Magnetic moments of Co2Ni2Nb2O9 (P-3c1)

The starting structure is that of Co4Ta2O9 (P-3c1), with the Co on one of its sites replaced by Ni, and Ta replaced by Nb.

VASP relaxed the atoms and the lattice in PBE+U, with PBE PAW potentials (O, Co, Ni_pv, Nb_pv), a 520 eV cutoff, Gaussian smearing of 0.05 eV, U = 3.32 eV on Co d, U = 6.2 eV on Ni d and 5×5×2 k-points along the computed cell's own vectors. r2SCAN was run once at that geometry, with no U, from the same starting spins. The spins are collinear and spin–orbit coupling is left out, so no moment has an orbital part. An atom's moment is the part within a sphere round it, so the atoms' moments needn't add up to the cell's. In a test, such moments on V to Ni lay typically 0.2 to 0.4 μB from measured ordered moments. In a test, a search of spin orders like the one below ended with antiparallel spins for three in four known antiferromagnets, and with parallel ones for seven in eight ferromagnets.

Computing times, on virtual CPUs of a shared Intel Xeon server
Method | k-points | Work | Runs | Total CPU time
PBE+U (VASP) | 5×5×2 | 1 cell of 30 atoms, relaxed | 6 | 5.8 h
r2SCAN (VASP) | 5×5×2 | 1 cell of 30 atoms, fixed geometry | 1 | 7.1 h
A total includes any relaxation, mostly from another method's geometry, and further runs for band edges, spin states, other properties or references, whose cells and meshes can differ.

The PBE+U formation energy is against the pure elements, each relaxed by the same method but with no U on Co or Ni. It includes the fitted corrections of Wang et al. (2021) that the Materials Project uses: −0.687 eV for each O, −1.638 eV for each Co and −2.541 eV for each Ni. In a test on known compounds, such values lay typically 0.05 eV per atom from measured enthalpies, and over 0.18 in one case of ten. It doesn't show whether the crystal is stable against other compounds.

The crystal is trigonal (P-3c1). Its 30-atom cell in POSCAR format:
Co2Ni2Nb2O9
1.0
5.1933 0 0
-2.5967 4.4976 0
0 0 14.2196
O Co Ni Nb
18 4 4 4
Direct
0 0.7096 0.25
0.019 0.6744 0.9169
0.3256 0.981 0.4169
0 0.2904 0.75
0.019 0.3445 0.4169
0.3256 0.3445 0.9169
0.2904 0.2904 0.25
0.3445 0.3256 0.5831
0.6555 0.981 0.9169
0.2904 0 0.75
0.3445 0.019 0.0831
0.6555 0.6744 0.4169
0.7096 0.7096 0.75
0.6744 0.6555 0.0831
0.981 0.6555 0.5831
0.6744 0.019 0.5831
0.7096 0 0.25
0.981 0.3256 0.0831
0.3333 0.6667 0.8049
0.3333 0.6667 0.3049
0.6667 0.3333 0.6951
0.6667 0.3333 0.1951
0.3333 0.6667 0.51
0.3333 0.6667 0.01
0.6667 0.3333 0.49
0.6667 0.3333 0.99
0 0 0.6406
0 0 0.8594
0 0 0.1406
0 0 0.3594

Spin moments in μB, in the same order of atoms:
PBE+U: 0.00 0.02 0.02 0.00 0.02 0.02 0.00 −0.02 0.02 0.00 −0.02 0.02 0.00 −0.02 −0.02 −0.02 0.00 −0.02 2.69 2.69 −2.69 −2.69 1.78 1.78 −1.78 −1.78 0.01 −0.01 0.01 −0.01
r2SCAN: 0.00 0.03 0.03 0.00 0.03 0.03 0.00 −0.03 0.03 0.00 −0.03 0.03 0.00 −0.03 −0.03 −0.03 0.00 −0.03 2.64 2.64 −2.64 −2.64 1.66 1.66 −1.66 −1.66 0.02 −0.02 0.02 −0.02

Net spin moment of the 30-atom cell: PBE+U gives 0.00 μB, r2SCAN gives 0.00 μB
Formation energy: PBE+U gives −2.103 eV/atom
Volume: PBE+U gives 11.07 Å³ per atom

In PBE+U the state given has antiparallel spins that cancel, and a gap at the computed k-points. Its spins started with sizes of 4 μB on Co and 3 μB on Ni. The crystal was first relaxed from a start with parallel spins, and two other patterns of signs were then tried at that geometry. The lower lay 11 meV per atom of Co or Ni below the first state, so it was relaxed in its turn and is the one given. The first had parallel spins, with a net moment of 20.00 μB for this cell. An order that wasn't tried may lie lower. The relaxation kept the symmetry of the atoms and their starting spins. Any distortions of under 0.02 Å were then averaged out.